Relaxed structures: MnCo2PdNi4

In MnCo2PdNi4, every Mn atom was replaced by Ru or Pt. Each began in the structure of MnCo2PdNi4, and the atoms and the lattice relaxed within its symmetry.

MnCo2PdNi4 (Pmmm), spin-polarized, relaxed in LDA (GPAW) (doubtful):
{"group": "Pmmm", "cell": {"a": 3.461, "b": 3.543, "c": 6.933}, "sites": [["Co", "2s", 0.5, 0, 0.2377], ["Mn", "1a", 0, 0, 0], ["Ni", "1c", 0, 0, 0.5], ["Ni", "1f", 0.5, 0.5, 0], ["Ni", "2r", 0, 0.5, 0.2388], ["Pd", "1h", 0.5, 0.5, 0.5]]}

PtCo2PdNi4 (Pmmm), spin-polarized, relaxed in LDA (GPAW):
{"group": "Pmmm", "cell": {"a": 3.55, "b": 3.568, "c": 7.12}, "sites": [["Co", "2s", 0.5, 0, 0.2507], ["Ni", "1c", 0, 0, 0.5], ["Ni", "1f", 0.5, 0.5, 0], ["Ni", "2r", 0, 0.5, 0.2502], ["Pd", "1h", 0.5, 0.5, 0.5], ["Pt", "1a", 0, 0, 0]]}
